Relaxed structures: SiC

Biaxial strain was applied to SiC in the (11-20) plane. Positive strain is tensile. The atoms and the rest of the lattice relaxed, so that the only stress is the imposed one.

SiC (P63mc), -1% biaxial strain in the (11-20) plane, relaxed in PBEsol (VASP):
{"group": "Cmc2_1", "cell": {"a": 3.091, "b": 5.281, "c": 9.981}, "sites": [["C", "4a", 0, 0, 0.9997], ["C", "4a", 0, 0.3358, 0.7504], ["Si", "4a", 0, 0.001, 0.8119], ["Si", "4a", 0, 0.3347, 0.562]]}

SiC (P63mc), -1% biaxial strain in the (11-20) plane, relaxed in PBE (GPAW):
{"group": "Cmc2_1", "cell": {"a": 3.111, "b": 5.316, "c": 10.049}, "sites": [["C", "4a", 0, 0, 0.9997], ["C", "4a", 0, 0.3356, 0.7504], ["Si", "4a", 0, 0.001, 0.8119], ["Si", "4a", 0, 0.3346, 0.562]]}

SiC (P63mc), -1% biaxial strain in the (11-20) plane, relaxed in LDA (SIESTA):
{"group": "Cmc2_1", "cell": {"a": 3.08, "b": 5.264, "c": 9.949}, "sites": [["C", "4a", 0, 0, 0.4998], ["C", "4a", 0, 0.3358, 0.7504], ["Si", "4a", 0, 0.0011, 0.8119], ["Si", "4a", 0, 0.3347, 0.562]]}

SiC (P63mc), +1% biaxial strain in the (11-20) plane, relaxed in PBEsol (VASP):
{"group": "Cmc2_1", "cell": {"a": 3.07, "b": 5.387, "c": 10.182}, "sites": [["C", "4a", 0, 0, 0.9994], ["C", "4a", 0, 0.3313, 0.25], ["Si", "4a", 0, 0.0009, 0.8123], ["Si", "4a", 0, 0.3322, 0.0623]]}

SiC (P63mc), +1% biaxial strain in the (11-20) plane, relaxed in PBE (GPAW):
{"group": "Cmc2_1", "cell": {"a": 3.091, "b": 5.424, "c": 10.252}, "sites": [["C", "4a", 0, 0, 0.9994], ["C", "4a", 0, 0.3314, 0.25], ["Si", "4a", 0, 0.0008, 0.8123], ["Si", "4a", 0, 0.3323, 0.0623]]}

SiC (P63mc), +1% biaxial strain in the (11-20) plane, relaxed in LDA (SIESTA):
{"group": "Cmc2_1", "cell": {"a": 3.06, "b": 5.37, "c": 10.15}, "sites": [["C", "4a", 0, 0, 0.9994], ["C", "4a", 0, 0.3312, 0.25], ["Si", "4a", 0, 0.0009, 0.8123], ["Si", "4a", 0, 0.3322, 0.0623]]}

SiC (P63mc), +2% biaxial strain in the (11-20) plane, relaxed in PBEsol (VASP):
{"group": "Cmc2_1", "cell": {"a": 3.061, "b": 5.441, "c": 10.283}, "sites": [["C", "4a", 0, 0.0001, 0.9993], ["C", "4a", 0, 0.3296, 0.2499], ["Si", "4a", 0, 0.0016, 0.8124], ["Si", "4a", 0, 0.3314, 0.0624]]}

SiC (P63mc), +2% biaxial strain in the (11-20) plane, relaxed in PBE (GPAW):
{"group": "Cmc2_1", "cell": {"a": 3.083, "b": 5.478, "c": 10.354}, "sites": [["C", "4a", 0, 0.0001, 0.9993], ["C", "4a", 0, 0.3299, 0.2499], ["Si", "4a", 0, 0.0015, 0.8124], ["Si", "4a", 0, 0.3316, 0.0624]]}

SiC (P63mc), +2% biaxial strain in the (11-20) plane, relaxed in LDA (SIESTA):
{"group": "Cmc2_1", "cell": {"a": 3.052, "b": 5.423, "c": 10.25}, "sites": [["C", "4a", 0, 0.0001, 0.9993], ["C", "4a", 0, 0.3295, 0.2499], ["Si", "4a", 0, 0.0016, 0.8124], ["Si", "4a", 0, 0.3313, 0.0624]]}

SiC (P63mc), +2% biaxial strain in the (11-20) plane, other dimensions held, relaxed in PBEsol (VASP):
{"group": "Cmc2_1", "cell": {"a": 3.08, "b": 5.441, "c": 10.283}, "sites": [["C", "4a", 0, 0.0001, 0.9994], ["C", "4a", 0, 0.3305, 0.25], ["Si", "4a", 0, 0.0012, 0.8123], ["Si", "4a", 0, 0.3318, 0.0623]]}

SiC (P63mc), +2% biaxial strain in the (11-20) plane, other dimensions held, relaxed in PBE (GPAW):
{"group": "Cmc2_1", "cell": {"a": 3.1, "b": 5.478, "c": 10.354}, "sites": [["C", "4a", 0, 0.0001, 0.9994], ["C", "4a", 0, 0.3306, 0.25], ["Si", "4a", 0, 0.0012, 0.8123], ["Si", "4a", 0, 0.332, 0.0623]]}

SiC (P63mc), +2% biaxial strain in the (11-20) plane, other dimensions held, relaxed in LDA (SIESTA):
{"group": "Cmc2_1", "cell": {"a": 3.07, "b": 5.423, "c": 10.25}, "sites": [["C", "4a", 0, 0.0001, 0.9994], ["C", "4a", 0, 0.3304, 0.2499], ["Si", "4a", 0, 0.0013, 0.8124], ["Si", "4a", 0, 0.3318, 0.0623]]}
